Relaxed structures: ScN

Films of ScN with (001) faces were cut to different thicknesses. Each has the bulk's composition, and bare surfaces. The in-plane lattice was held at the bulk's, and all atoms relaxed.

The (001) surface of ScN (Fm-3m), 18.0 Å film, relaxed in PBE (VASP):
16
Lattice="3.1946 0 0 0 3.1946 0 0 0 28.7711" pbc="T T F"
N 0 0 6.529
Sc 1.597 1.597 6.544
Sc 0 0 8.739
N 1.597 1.597 8.727
N 0 0 10.999
Sc 1.597 1.597 11.001
Sc 0 0 13.257
N 1.597 1.597 13.255
N 0 0 15.516
Sc 1.597 1.597 15.514
Sc 0 0 17.77
N 1.597 1.597 17.772
N 0 0 20.044
Sc 1.597 1.597 20.032
Sc 0 0 22.227
N 1.597 1.597 22.242
